Relaxed structures: PbS

In PbS, one Pb atom in 16 was replaced by Mg, Ni or W. All runs used one cell of 32 atoms, in which the atoms and the lattice relaxed.

PbS (Fm-3m), relaxed in vdW-DF2 (VASP):
{"group": "Fm-3m", "cell": {"a": 6.172}, "sites": [["Pb", "4a", 0, 0, 0], ["S", "4b", 0, 0, 0.5]]}

PbS (Fm-3m), relaxed in r2SCAN50 (our DFT code):
{"group": "Fm-3m", "cell": {"a": 5.945}, "sites": [["Pb", "4a", 0, 0, 0], ["S", "4b", 0, 0, 0.5]]}

Mg substituting for Pb in PbS (Fm-3m), 1 in 16, relaxed in r2SCAN (our DFT code):
{"group": "Im-3m", "cell": {"a": 11.872}, "sites": [["Mg", "2a", 0, 0, 0], ["Pb", "6b", 0, 0, 0.5], ["Pb", "24h", 0, 0.248, 0.248], ["S", "8c", 0.25, 0.25, 0.25], ["S", "12d", 0, 0.25, 0.5], ["S", "12e", 0, 0, 0.2333]]}

Mg substituting for Pb in PbS (Fm-3m), 1 in 16, relaxed in PBEsol (our DFT code):
{"group": "Im-3m", "cell": {"a": 11.737}, "sites": [["Mg", "2a", 0, 0, 0], ["Pb", "6b", 0, 0, 0.5], ["Pb", "24h", 0, 0.2483, 0.2483], ["S", "8c", 0.25, 0.25, 0.25], ["S", "12d", 0, 0.25, 0.5], ["S", "12e", 0, 0, 0.2342]]}

Mg substituting for Pb in PbS (Fm-3m), 1 in 16, relaxed in vdW-DF2 (VASP):
{"group": "Im-3m", "cell": {"a": 12.257}, "sites": [["Mg", "2a", 0, 0, 0], ["Pb", "6b", 0, 0, 0.5], ["Pb", "24h", 0, 0.2478, 0.2478], ["S", "8c", 0.25, 0.25, 0.25], ["S", "12d", 0, 0.25, 0.5], ["S", "12e", 0, 0, 0.2311]]}

Mg substituting for Pb in PbS (Fm-3m), 1 in 16, relaxed in r2SCAN+rVV10 (our DFT code):
{"group": "Im-3m", "cell": {"a": 11.809}, "sites": [["Mg", "2a", 0, 0, 0], ["Pb", "6b", 0, 0, 0.5], ["Pb", "24h", 0, 0.2481, 0.2481], ["S", "8c", 0.25, 0.25, 0.25], ["S", "12d", 0, 0.25, 0.5], ["S", "12e", 0, 0, 0.2334]]}

Mg substituting for Pb in PbS (Fm-3m), 1 in 16, relaxed in HSE06 (our DFT code):
{"group": "Im-3m", "cell": {"a": 11.859}, "sites": [["Mg", "2a", 0, 0, 0], ["Pb", "6b", 0, 0, 0.5], ["Pb", "24h", 0, 0.2479, 0.2479], ["S", "8c", 0.25, 0.25, 0.25], ["S", "12d", 0, 0.25, 0.5], ["S", "12e", 0, 0, 0.2335]]}

Mg substituting for Pb in PbS (Fm-3m), 1 in 16, relaxed in r2SCAN50 (our DFT code):
{"group": "Im-3m", "cell": {"a": 11.812}, "sites": [["Mg", "2a", 0, 0, 0], ["Pb", "6b", 0, 0, 0.5], ["Pb", "24h", 0, 0.2478, 0.2478], ["S", "8c", 0.25, 0.25, 0.25], ["S", "12d", 0, 0.25, 0.5], ["S", "12e", 0, 0, 0.2337]]}

Ni substituting for Pb in PbS (Fm-3m), 1 in 16, spin-polarized, relaxed in r2SCAN (our DFT code):
{"group": "R3m", "cell": {"a": 16.844, "c": 10.354}, "sites": [["Ni", "3a", 0, 0, 0.9181], ["Pb", "9b", 0.0011, 0.5005, 0.9921], ["Pb", "9b", 0.0839, 0.1677, 0.661], ["Pb", "9b", 0.1668, 0.0834, 0.3297], ["Pb", "18c", 0.0021, 0.2482, 0.9999], ["S", "3a", 0, 0, 0.5011], ["S", "9b", 0.0002, 0.5001, 0.5014], ["S", "9b", 0.0883, 0.1766, 0.173], ["S", "9b", 0.1457, 0.0728, 0.8495], ["S", "18c", 0.0848, 0.4152, 0.1659]]}

Ni substituting for Pb in PbS (Fm-3m), 1 in 16, spin-polarized, relaxed in PBEsol (our DFT code):
{"group": "R3m", "cell": {"a": 16.605, "c": 10.263}, "sites": [["Ni", "3a", 0, 0, 0.8847], ["Pb", "9b", 0.0836, 0.1671, 0.6609], ["Pb", "9b", 0.1666, 0.0833, 0.3298], ["Pb", "9b", 0.1675, 0.335, 0.3317], ["Pb", "18c", 0.0019, 0.248, 0.0031], ["S", "3a", 0, 0, 0.4991], ["S", "9b", 0.0001, 0.5001, 0.5002], ["S", "9b", 0.0889, 0.1778, 0.1784], ["S", "9b", 0.1482, 0.0741, 0.8492], ["S", "18c", 0.0831, 0.4149, 0.1674]]}

Ni substituting for Pb in PbS (Fm-3m), 1 in 16, spin-polarized, relaxed in vdW-DF2 (VASP):
{"group": "R3m", "cell": {"a": 17.344, "c": 10.794}, "sites": [["Ni", "3a", 0, 0, 0.9102], ["Pb", "9b", 0.0003, 0.5001, 0.9916], ["Pb", "9b", 0.0844, 0.1688, 0.6554], ["Pb", "9b", 0.1663, 0.0831, 0.3256], ["Pb", "18c", 0.002, 0.2474, 0.9971], ["S", "3a", 0, 0, 0.5017], ["S", "9b", 0.0006, 0.5003, 0.5041], ["S", "9b", 0.0881, 0.1761, 0.1783], ["S", "9b", 0.1462, 0.0731, 0.8521], ["S", "18c", 0.0824, 0.4156, 0.1697]]}

Ni substituting for Pb in PbS (Fm-3m), 1 in 16, spin-polarized, relaxed in r2SCAN+rVV10 (our DFT code):
{"group": "R3m", "cell": {"a": 16.742, "c": 10.281}, "sites": [["Ni", "3a", 0, 0, 0.9243], ["Pb", "9b", 0.0011, 0.5005, 0.9932], ["Pb", "9b", 0.0838, 0.1676, 0.6615], ["Pb", "9b", 0.1662, 0.0831, 0.3288], ["Pb", "18c", 0.0015, 0.2483, 0.9992], ["S", "3a", 0, 0, 0.5007], ["S", "9b", 0.0001, 0.5, 0.5003], ["S", "9b", 0.0877, 0.1753, 0.1721], ["S", "9b", 0.146, 0.073, 0.8505], ["S", "18c", 0.0845, 0.4155, 0.1658]]}

Ni substituting for Pb in PbS (Fm-3m), 1 in 16, spin-polarized, relaxed in HSE06 (our DFT code):
{"group": "R3m", "cell": {"a": 16.848, "c": 10.347}, "sites": [["Ni", "3a", 0, 0, 0.9207], ["Pb", "9b", 0.0022, 0.5011, 0.9904], ["Pb", "9b", 0.0836, 0.1672, 0.6625], ["Pb", "9b", 0.1673, 0.0837, 0.3312], ["Pb", "18c", 0.0025, 0.2489, 0.0008], ["S", "3a", 0, 0, 0.5018], ["S", "9b", 0.0003, 0.5001, 0.5022], ["S", "9b", 0.0881, 0.1762, 0.1715], ["S", "9b", 0.1467, 0.0734, 0.8474], ["S", "18c", 0.0852, 0.4151, 0.1653]]}

Ni substituting for Pb in PbS (Fm-3m), 1 in 16, spin-polarized, relaxed in r2SCAN50 (our DFT code):
{"group": "R3m", "cell": {"a": 16.878, "c": 10.376}, "sites": [["Ni", "3a", 0, 0, 0.9246], ["Pb", "9b", 0.0016, 0.5008, 0.9841], ["Pb", "9b", 0.0812, 0.1625, 0.6665], ["Pb", "9b", 0.1724, 0.0862, 0.3352], ["Pb", "18c", 0.0064, 0.2507, 0.0022], ["S", "3a", 0, 0, 0.5211], ["S", "9b", 0.09, 0.18, 0.1624], ["S", "9b", 0.1468, 0.0734, 0.8439], ["S", "9b", 0.1668, 0.3337, 0.8504], ["S", "18c", 0.0904, 0.4142, 0.1618]]}

W substituting for Pb in PbS (Fm-3m), 1 in 16, spin-polarized, relaxed in r2SCAN (our DFT code):
{"group": "Im-3m", "cell": {"a": 11.863}, "sites": [["Pb", "6b", 0, 0, 0.5], ["Pb", "24h", 0, 0.2481, 0.2481], ["S", "8c", 0.25, 0.25, 0.25], ["S", "12d", 0, 0.25, 0.5], ["S", "12e", 0, 0, 0.2171], ["W", "2a", 0, 0, 0]]}

W substituting for Pb in PbS (Fm-3m), 1 in 16, spin-polarized, relaxed in PBEsol (our DFT code):
{"group": "Im-3m", "cell": {"a": 11.713}, "sites": [["Pb", "6b", 0, 0, 0.5], ["Pb", "24h", 0, 0.2484, 0.2484], ["S", "8c", 0.25, 0.25, 0.25], ["S", "12d", 0, 0.25, 0.5], ["S", "12e", 0, 0, 0.2144], ["W", "2a", 0, 0, 0]]}

W substituting for Pb in PbS (Fm-3m), 1 in 16, spin-polarized, relaxed in LDA (VASP) (doubtful):
{"group": "Im-3m", "cell": {"a": 11.613}, "sites": [["Pb", "6b", 0, 0, 0.5], ["Pb", "24h", 0, 0.2486, 0.2486], ["S", "8c", 0.25, 0.25, 0.25], ["S", "12d", 0, 0.25, 0.5], ["S", "12e", 0, 0, 0.2131], ["W", "2a", 0, 0, 0]]}

W substituting for Pb in PbS (Fm-3m), 1 in 16, spin-polarized, relaxed in vdW-DF2 (VASP):
{"group": "Im-3m", "cell": {"a": 12.264}, "sites": [["Pb", "6b", 0, 0, 0.5], ["Pb", "24h", 0, 0.2481, 0.2481], ["S", "8c", 0.25, 0.25, 0.25], ["S", "12d", 0, 0.25, 0.5], ["S", "12e", 0, 0, 0.2158], ["W", "2a", 0, 0, 0]]}

W substituting for Pb in PbS (Fm-3m), 1 in 16, spin-polarized, relaxed in r2SCAN+rVV10 (our DFT code):
{"group": "Im-3m", "cell": {"a": 11.795}, "sites": [["Pb", "6b", 0, 0, 0.5], ["Pb", "24h", 0, 0.2483, 0.2483], ["S", "8c", 0.25, 0.25, 0.25], ["S", "12d", 0, 0.25, 0.5], ["S", "12e", 0, 0, 0.2179], ["W", "2a", 0, 0, 0]]}
